Relaxed structures: CdZnS2

The outermost plane of S on both faces of a (110) film of CdZnS2 was replaced by O, Se or Te. The film has 32 atoms in its cell. They relaxed, at the in-plane lattice that an earlier step gave it.

A (110) film of CdZnS2, about 10 Å thick ({21-30} on the underlying hexagonal axes), relaxed in PBEsol:
32
Lattice="6.456 0 0 0 10.4466 0 0 0 22.9559" pbc="T T F"
S 5.889 6.541 6.262
Cd 3.758 6.836 7.054
S 2.495 0.274 7.446
S 5.491 2.758 7.781
Cd 0.121 0.581 7.931
Zn 3.403 2.148 8.258
Zn 6.389 7.039 8.393
S 2.214 7.271 8.804
S 5.462 9.144 9.118
Zn 3.125 9.404 9.221
S 2.226 3.386 9.775
Zn 6.316 3.423 9.819
S 5.712 5.635 10.206
Cd 3.21 5.611 10.468
Cd 6.337 10.037 11.292
S 2.423 9.985 11.358
S 5.651 2.019 11.598
Cd 3.109 1.967 11.664
Cd 6.438 6.393 12.488
S 2.484 6.37 12.75
Zn 3.088 8.582 13.137
S 5.454 8.619 13.18
Zn 6.353 2.601 13.734
S 2.234 2.861 13.838
S 5.442 4.734 14.152
Zn 3.161 4.966 14.563
Zn 0.175 9.857 14.697
Cd 3.349 0.977 15.025
S 2.263 9.247 15.175
S 5.723 1.284 15.51
Cd 0.53 5.169 15.902
S 2.661 5.464 16.693

A (110) film of CdZnS2, about 10 Å thick ({21-30} on the underlying hexagonal axes), relaxed in r2SCAN:
32
Lattice="6.456 0 0 0 10.4466 0 0 0 22.9559" pbc="T T F"
S 5.913 6.607 6.197
Cd 3.744 6.847 6.944
S 2.509 0.258 7.385
S 5.49 2.77 7.737
Cd 0.114 0.57 7.836
Zn 3.397 2.15 8.189
Zn 6.389 7.048 8.352
S 2.226 7.252 8.747
S 5.463 9.156 9.098
Zn 3.119 9.392 9.189
S 2.227 3.368 9.736
Zn 6.312 3.427 9.79
S 5.715 5.646 10.186
Cd 3.199 5.61 10.46
S 2.428 9.963 11.348
Cd 6.326 10.042 11.293
S 5.656 2.042 11.608
Cd 3.098 1.962 11.663
Cd 6.427 6.395 12.496
S 2.487 6.359 12.77
Zn 3.084 8.578 13.166
S 5.455 8.637 13.22
Zn 6.347 2.613 13.767
S 2.235 2.849 13.858
S 5.454 4.753 14.209
Zn 3.161 4.957 14.604
Zn 0.169 9.855 14.767
Cd 3.342 0.989 15.12
S 2.262 9.235 15.219
S 5.737 1.301 15.571
Cd 0.516 5.157 16.012
S 2.685 5.398 16.759

A (110) film of CdZnS2, about 10 Å thick ({21-30} on the underlying hexagonal axes), with O for the outermost S, relaxed in PBEsol:
32
Lattice="6.456 0 0 0 10.4466 0 0 0 23.4291" pbc="T T F"
O 5.778 6.602 6.924
Cd 3.889 6.787 7.399
S 2.485 0.295 7.678
S 5.479 2.783 8.031
Cd 0.115 0.608 8.176
Zn 3.393 2.16 8.506
Zn 6.438 7.021 8.608
S 2.226 7.264 8.999
S 5.466 9.15 9.333
Zn 3.129 9.41 9.438
S 2.216 3.388 10.029
Zn 6.305 3.43 10.078
S 5.708 5.642 10.446
Cd 3.202 5.617 10.705
Cd 6.326 10.042 11.513
S 2.415 9.981 11.576
Cd 3.098 1.963 11.916
S 5.643 2.023 11.853
Cd 6.43 6.387 12.724
S 2.48 6.363 12.983
Zn 3.077 8.575 13.351
S 5.444 8.617 13.4
Zn 6.357 2.595 13.991
S 2.238 2.854 14.096
S 5.454 4.74 14.43
Zn 3.21 4.984 14.821
Zn 0.165 9.845 14.923
Cd 3.343 0.95 15.253
S 2.251 9.222 15.398
S 5.713 1.263 15.751
Cd 0.661 5.217 16.03
O 2.55 5.402 16.505

A (110) film of CdZnS2, about 10 Å thick ({21-30} on the underlying hexagonal axes), with O for the outermost S, relaxed in r2SCAN:
32
Lattice="6.456 0 0 0 10.4466 0 0 0 23.4291" pbc="T T F"
O 5.8 6.613 6.876
Cd 3.888 6.76 7.295
S 2.499 0.288 7.615
S 5.476 2.809 7.99
Cd 0.108 0.611 8.085
Zn 3.387 2.169 8.442
Zn 6.439 7.023 8.568
S 2.238 7.247 8.934
S 5.469 9.164 9.3
Zn 3.125 9.399 9.397
S 2.215 3.371 9.997
Zn 6.298 3.438 10.056
S 5.708 5.656 10.433
Cd 3.188 5.621 10.691
Cd 6.314 10.045 11.506
S 2.42 9.96 11.561
Cd 3.086 1.96 11.923
S 5.648 2.045 11.868
Cd 6.416 6.384 12.739
S 2.48 6.349 12.996
Zn 3.07 8.566 13.373
S 5.443 8.634 13.432
Zn 6.353 2.606 14.032
S 2.241 2.841 14.13
S 5.466 4.758 14.495
Zn 3.211 4.982 14.861
Zn 0.159 9.836 14.987
Cd 3.336 0.947 15.344
S 2.248 9.196 15.439
S 5.727 1.27 15.814
Cd 0.66 5.244 16.134
O 2.572 5.392 16.553

A (110) film of CdZnS2, about 10 Å thick ({21-30} on the underlying hexagonal axes), with Se for the outermost S, relaxed in PBEsol:
32
Lattice="6.456 0 0 0 10.4466 0 0 0 23.4291" pbc="T T F"
Se 5.926 6.543 6.366
Cd 3.72 6.867 7.257
S 2.496 0.271 7.685
S 5.494 2.755 8.011
Cd 0.122 0.578 8.165
Zn 3.405 2.148 8.491
Zn 6.381 7.048 8.64
S 2.213 7.276 9.054
S 5.458 9.147 9.359
Zn 3.122 9.405 9.466
S 2.228 3.387 10.008
Zn 6.319 3.422 10.049
S 5.713 5.633 10.44
Cd 3.212 5.612 10.704
Cd 6.339 10.036 11.532
S 2.424 9.987 11.602
S 5.652 2.018 11.827
Cd 3.111 1.969 11.897
Cd 6.44 6.393 12.725
S 2.485 6.371 12.989
Zn 3.091 8.583 13.38
S 5.456 8.618 13.421
Zn 6.35 2.599 13.963
S 2.23 2.858 14.07
S 5.441 4.729 14.375
Zn 3.153 4.956 14.789
Zn 0.177 9.857 14.938
Cd 3.35 0.981 15.264
S 2.266 9.25 15.418
S 5.724 1.287 15.744
Cd 0.492 5.137 16.172
Se 2.698 5.461 17.063

A (110) film of CdZnS2, about 10 Å thick ({21-30} on the underlying hexagonal axes), with Se for the outermost S, relaxed in r2SCAN:
32
Lattice="6.456 0 0 0 10.4466 0 0 0 23.4291" pbc="T T F"
Se 5.948 6.615 6.297
Cd 3.701 6.877 7.144
S 2.51 0.255 7.622
S 5.493 2.766 7.97
Cd 0.114 0.564 8.068
Zn 3.399 2.15 8.422
Zn 6.383 7.056 8.597
S 2.225 7.256 8.996
S 5.461 9.157 9.338
Zn 3.117 9.394 9.43
S 2.229 3.369 9.969
Zn 6.315 3.425 10.022
S 5.717 5.644 10.42
Cd 3.202 5.61 10.696
Cd 6.328 10.041 11.533
S 2.429 9.965 11.589
S 5.657 2.04 11.84
Cd 3.1 1.964 11.896
Cd 6.43 6.395 12.733
S 2.489 6.361 13.009
Zn 3.087 8.58 13.407
S 5.457 8.636 13.46
Zn 6.345 2.611 13.999
S 2.233 2.847 14.091
S 5.453 4.749 14.433
Zn 3.155 4.949 14.832
Zn 0.171 9.855 15.007
Cd 3.342 0.994 15.361
S 2.265 9.239 15.459
S 5.738 1.303 15.807
Cd 0.473 5.128 16.286
Se 2.72 5.39 17.132

A (110) film of CdZnS2, about 10 Å thick ({21-30} on the underlying hexagonal axes), with Te for the outermost S, relaxed in PBEsol:
32
Lattice="6.456 0 0 0 10.4466 0 0 0 23.4291" pbc="T T F"
Te 5.971 6.553 6.161
Cd 3.642 6.931 7.193
S 2.501 0.264 7.687
S 5.499 2.747 8.004
Cd 0.124 0.567 8.159
Zn 3.41 2.145 8.487
Zn 6.373 7.054 8.652
S 2.21 7.283 9.077
S 5.455 9.147 9.364
Zn 3.121 9.407 9.478
S 2.233 3.387 10.001
Zn 6.325 3.417 10.04
S 5.718 5.628 10.439
Cd 3.219 5.61 10.703
Cd 6.343 10.031 11.536
S 2.427 9.992 11.613
S 5.655 2.013 11.816
Cd 3.115 1.974 11.894
Cd 6.447 6.395 12.726
S 2.49 6.376 12.991
Zn 3.097 8.588 13.389
S 5.461 8.618 13.428
Zn 6.349 2.597 13.951
S 2.227 2.858 14.065
S 5.438 4.722 14.352
Zn 3.145 4.95 14.777
Zn 0.182 9.86 14.943
Cd 3.352 0.991 15.27
S 2.271 9.257 15.425
S 5.729 1.294 15.742
Cd 0.414 5.074 16.237
Te 2.743 5.452 17.269

A (110) film of CdZnS2, about 10 Å thick ({21-30} on the underlying hexagonal axes), with Te for the outermost S, relaxed in r2SCAN:
32
Lattice="6.456 0 0 0 10.4466 0 0 0 23.4291" pbc="T T F"
Te 5.989 6.659 6.083
Cd 3.614 6.968 7.076
S 2.516 0.241 7.626
S 5.501 2.75 7.961
Cd 0.115 0.543 8.058
Zn 3.405 2.142 8.415
Zn 6.374 7.063 8.61
S 2.222 7.261 9.024
S 5.458 9.155 9.352
Zn 3.115 9.394 9.449
S 2.237 3.367 9.958
Zn 6.323 3.417 10.01
S 5.724 5.636 10.416
Cd 3.212 5.605 10.697
Cd 6.334 10.037 11.541
S 2.432 9.97 11.603
S 5.66 2.035 11.826
Cd 3.106 1.968 11.888
Cd 6.44 6.4 12.732
S 2.496 6.368 13.013
Zn 3.095 8.587 13.42
S 5.465 8.637 13.471
Zn 6.343 2.611 13.98
S 2.23 2.85 14.077
S 5.45 4.744 14.405
Zn 3.146 4.942 14.819
Zn 0.177 9.863 15.014
Cd 3.343 1.015 15.371
S 2.273 9.255 15.468
S 5.744 1.317 15.803
Cd 0.386 5.036 16.353
Te 2.761 5.346 17.346
